Relaxed structures: La5Ga4Al

One point defect at a time was put into La5Ga4Al: Al vacancy; Ga-on-Al antisite; Ga vacancy (site 1 of 2). The perfect cell has 40 atoms. Its lattice was held, and the atoms relaxed.

La5Ga4Al (P4/mmm), relaxed in r2SCAN+D4+SOC:
{"group": "P4/mmm", "cell": {"a": 3.755, "c": 18.921}, "sites": [["Al", "1d", 0.5, 0.5, 0.5], ["Ga", "2h", 0.5, 0.5, 0.0996], ["Ga", "2h", 0.5, 0.5, 0.2986], ["La", "1a", 0, 0, 0], ["La", "2g", 0, 0, 0.1989], ["La", "2g", 0, 0, 0.3976]]}

A neutral Al vacancy in La5Ga4Al (P4/mmm), 40-atom cell, relaxed in r2SCAN:
{"group": "I4/mmm", "cell": {"a": 7.538, "c": 38.004}, "sites": [["Al", "2a", 0, 0, 0], ["Al", "4c", 0, 0.5, 0], ["Ga", "4e", 0, 0, 0.0977], ["Ga", "4e", 0, 0, 0.2003], ["Ga", "4e", 0, 0, 0.3003], ["Ga", "4e", 0, 0, 0.4004], ["Ga", "8g", 0, 0.5, 0.099], ["Ga", "8g", 0, 0.5, 0.1997], ["La", "8f", 0.25, 0.25, 0.25], ["La", "16m", 0.2449, 0.2449, 0.45], ["La", "16m", 0.249, 0.249, 0.1499]]}

A neutral Al vacancy in La5Ga4Al (P4/mmm), 40-atom cell, relaxed in PBEsol:
{"group": "I4/mmm", "cell": {"a": 7.427, "c": 37.326}, "sites": [["Al", "2a", 0, 0, 0], ["Al", "4c", 0, 0.5, 0], ["Ga", "4e", 0, 0, 0.0961], ["Ga", "4e", 0, 0, 0.2006], ["Ga", "4e", 0, 0, 0.3011], ["Ga", "4e", 0, 0, 0.399], ["Ga", "8g", 0, 0.5, 0.0988], ["Ga", "8g", 0, 0.5, 0.1996], ["La", "8f", 0.25, 0.25, 0.25], ["La", "16m", 0.2428, 0.2428, 0.4503], ["La", "16m", 0.2472, 0.2472, 0.1495]]}

A neutral Ga-on-Al antisite in La5Ga4Al (P4/mmm), 40-atom cell, relaxed in r2SCAN:
{"group": "I4/mmm", "cell": {"a": 7.538, "c": 38.004}, "sites": [["Al", "2a", 0, 0, 0], ["Al", "4c", 0, 0.5, 0], ["Ga", "2b", 0, 0, 0.5], ["Ga", "4e", 0, 0, 0.0996], ["Ga", "4e", 0, 0, 0.2004], ["Ga", "4e", 0, 0, 0.3001], ["Ga", "4e", 0, 0, 0.3984], ["Ga", "8g", 0, 0.5, 0.1004], ["Ga", "8g", 0, 0.5, 0.2001], ["La", "8f", 0.25, 0.25, 0.25], ["La", "16m", 0.2481, 0.2481, 0.4491], ["La", "16m", 0.2489, 0.2489, 0.1504]]}

A neutral Ga-on-Al antisite in La5Ga4Al (P4/mmm), 40-atom cell, relaxed in PBEsol:
{"group": "I4/mmm", "cell": {"a": 7.427, "c": 37.326}, "sites": [["Al", "2a", 0, 0, 0], ["Al", "4c", 0, 0.5, 0], ["Ga", "2b", 0, 0, 0.5], ["Ga", "4e", 0, 0, 0.0993], ["Ga", "4e", 0, 0, 0.2005], ["Ga", "4e", 0, 0, 0.3002], ["Ga", "4e", 0, 0, 0.3983], ["Ga", "8g", 0, 0.5, 0.1004], ["Ga", "8g", 0, 0.5, 0.2001], ["La", "8f", 0.25, 0.25, 0.25], ["La", "16m", 0.2478, 0.2478, 0.4491], ["La", "16m", 0.2486, 0.2486, 0.1504]]}

A neutral Ga vacancy (site 1 of 2) in La5Ga4Al (P4/mmm), 40-atom cell, relaxed in r2SCAN:
{"group": "I4mm", "cell": {"a": 7.538, "c": 38.004}, "sites": [["Al", "2a", 0, 0, 0.4999], ["Al", "2a", 0, 0, 0.9999], ["Al", "4b", 0, 0.5, 0.4998], ["Ga", "2a", 0, 0, 0.1011], ["Ga", "2a", 0, 0, 0.2019], ["Ga", "2a", 0, 0, 0.3975], ["Ga", "2a", 0, 0, 0.6005], ["Ga", "2a", 0, 0, 0.7017], ["Ga", "2a", 0, 0, 0.7996], ["Ga", "2a", 0, 0, 0.898], ["Ga", "4b", 0, 0.5, 0.1011], ["Ga", "4b", 0, 0.5, 0.2013], ["Ga", "4b", 0, 0.5, 0.2998], ["Ga", "4b", 0, 0.5, 0.3982], ["La", "8c", 0.2475, 0.2475, 0.2507], ["La", "8c", 0.2479, 0.2479, 0.3487], ["La", "8c", 0.2497, 0.2497, 0.0512], ["La", "8c", 0.2498, 0.2498, 0.6509], ["La", "8c", 0.25, 0.25, 0.4484]]}

A neutral Ga vacancy (site 1 of 2) in La5Ga4Al (P4/mmm), 40-atom cell, relaxed in PBEsol:
{"group": "I4mm", "cell": {"a": 7.427, "c": 37.326}, "sites": [["Al", "2a", 0, 0, 0.0001], ["Al", "2a", 0, 0, 0.4994], ["Al", "4b", 0, 0.5, 0.4996], ["Ga", "2a", 0, 0, 0.1018], ["Ga", "2a", 0, 0, 0.2006], ["Ga", "2a", 0, 0, 0.3988], ["Ga", "2a", 0, 0, 0.6001], ["Ga", "2a", 0, 0, 0.7032], ["Ga", "2a", 0, 0, 0.7995], ["Ga", "2a", 0, 0, 0.8966], ["Ga", "4b", 0, 0.5, 0.1012], ["Ga", "4b", 0, 0.5, 0.2016], ["Ga", "4b", 0, 0.5, 0.2998], ["Ga", "4b", 0, 0.5, 0.398], ["La", "8c", 0.2454, 0.2454, 0.2512], ["La", "8c", 0.246, 0.246, 0.3482], ["La", "8c", 0.2481, 0.2481, 0.6513], ["La", "8c", 0.2485, 0.2485, 0.948], ["La", "8c", 0.2495, 0.2495, 0.0513]]}

A neutral Ga vacancy (site 1 of 2) in La5Ga4Al (P4/mmm), 40-atom cell, relaxed in r2SCAN+D4+SOC:
{"group": "I4mm", "cell": {"a": 7.51, "c": 37.843}, "sites": [["Al", "2a", 0, 0, 0.4998], ["Al", "2a", 0, 0, 0], ["Al", "4b", 0, 0.5, 0.4997], ["Ga", "2a", 0, 0, 0.1011], ["Ga", "2a", 0, 0, 0.2017], ["Ga", "2a", 0, 0, 0.3977], ["Ga", "2a", 0, 0, 0.6005], ["Ga", "2a", 0, 0, 0.7019], ["Ga", "2a", 0, 0, 0.7996], ["Ga", "2a", 0, 0, 0.8977], ["Ga", "4b", 0, 0.5, 0.1011], ["Ga", "4b", 0, 0.5, 0.2013], ["Ga", "4b", 0, 0.5, 0.2998], ["Ga", "4b", 0, 0.5, 0.3982], ["La", "8c", 0.2471, 0.2471, 0.2508], ["La", "8c", 0.2475, 0.2475, 0.3486], ["La", "8c", 0.2496, 0.2496, 0.651], ["La", "8c", 0.2497, 0.2497, 0.9484], ["La", "8c", 0.2498, 0.2498, 0.0512]]}
